Computed properties of Cs3NaAu2AsP (Pm)

Cs3NaAu2AsP was built from Cs3KAu2P2 (Pm) by replacing 50% of the P by As in an ordered pattern, then replacing K by Na.

Method
Structure relaxed by r2SCAN in our DFT code. Also run on that structure: the hybrid HSE06 (our DFT code). Relaxed separately: PBEsol (our DFT code).

Computing times, on virtual CPUs of a shared AMD EPYC server
Method | k-points | One run
r2SCAN (our DFT code) | 4×4×5 | 2.1 min on 1 CPU
PBEsol (our DFT code) | 4×4×5 | 78 s on 1 CPU
r2SCAN+D3(BJ) (our DFT code) | 4×4×5 | 2.1 min on 2 CPUs
OFR2 (VASP) | 4×4×5 | not given
HSE06 (our DFT code) | 2×2×3 | 67 s on 1 CPU
PBEsol0 (VASP) | 2×2×3 | not given
One run is the wall time to compute the 8-atom cell from scratch, at fixed geometry with those k-points, plus any analysis of its bands, orbitals and charges, which differs between methods.

An atom moved by 1.6 Å as the cell relaxed, so its bonds may not be those that it was built with. The cell's proportions changed by 48% as it relaxed. To within 0.02 Å, the relaxed crystal has the higher symmetry Amm2. A machine-learned potential finds that this structure, once disturbed, distorts and gains at least 7 meV per atom. In a test of crystals so near a higher symmetry, about one in twenty had stopped over 1 meV per atom short of its minimum. The formation energy's elemental references include orthorhombic P.

Structure
The crystal is monoclinic, Pm (No. 6), with a = 5.615 Å, b = 7.264 Å, c = 7.832 Å, β = 111.0°. Its sites are As 1a (0.307, 0, 0.782); P 1b (0.085, 1/2, 0.336); Na 1b (0.668, 1/2, 0.503); Cs 1a (0.958, 0, 0.084), 1a (0.640, 0, 0.449), 1b (0.407, 1/2, 0.981); Au 2c (0.196, 0.263, 0.559).

Stability
At 0 K, PBEsol finds a vibration that is very soft or unstable.

Properties
Property | r2SCAN | HSE06 | PBEsol
Band gap (eV) | 0.54 | 0.87 | 0.33
Formation energy (eV/atom) | −0.545 | n/a | −0.424
Volume per atom (Å³) | 37.27 | n/a | 35.78
Harmonic-mean electron mass (m_e) | 0.439 | n/a | 0.425
Harmonic-mean hole mass (m_e) | 0.73 | n/a | 0.62

In r2SCAN the gap is direct. The hybrid PBEsol0 in the program VASP disagrees on the band gap, giving 1.47 eV.